Computed properties of CaGa2ZrO6 (R32)

This crystal was modelled from SrAl2ZrO6 (R32; itself made from LaAlO3 by substitution) by replacing Al by Ga, then replacing Sr by Ca.

Method
PBEsol: plane-wave DFT (VASP), gave the structure
PBE0@PBE: hybrid DFT (GPAW), at the PBEsol geometry
MACE-MPA-0: machine-learned potential, relaxed for itself

Computing times, on virtual CPUs of a shared server
Method | k-points | One run
PBEsol (VASP) | 6×6×6 | not given
PBE0@PBE (GPAW) | 3×3×3 | 98 s on 2 CPUs
MACE-MPA-0 | n/a | under 1 s on 1 CPU
One run is the wall time to compute the 10-atom cell from scratch, at fixed geometry with those k-points, plus any analysis of its bands, orbitals and charges, which differs between methods.

A machine-learned potential finds that this structure, once disturbed, distorts and gains at least 78 meV per atom.

Properties
Band gap (eV): PBEsol gives 3.47, PBE0@PBE gives 6.10
Formation energy (eV/atom): PBEsol gives −2.535, MACE-MPA-0 gives −2.535
Volume per atom (Å³): PBEsol gives 10.70, MACE-MPA-0 gives 11.11
Harmonic-mean electron mass (m_e): PBEsol gives 0.814
Harmonic-mean hole mass (m_e): PBEsol gives 1.20

In PBEsol the gap is direct; the valence edge is mainly O p; the conduction edge is mainly Zr d.

Stability
At 0 K, MACE-MPA-0 finds it unstable, with imaginary vibration at the zone centre (down to 245i cm⁻¹).

Structure
The crystal is trigonal (R32). Its primitive cell in POSCAR format:
CaGa2ZrO6
1.0
2.6893 1.5527 4.2702
-2.6893 1.5527 4.2702
0 -3.1054 4.2702
O Ga Ca Zr
6 2 1 1
Direct
0.6228 0 0.3772
0 0.3772 0.6228
0.3772 0.6228 0
0.9132 0.5 0.0868
0.0868 0.9132 0.5
0.5 0.0868 0.9132
0.7523 0.7523 0.7523
0.2477 0.2477 0.2477
0.5 0.5 0.5
0 0 0

Ca has 3 O at 2.22 Å; Zr has 3 O at 2.03 Å; Ga has 6 O at 1.93 to 2.01 Å.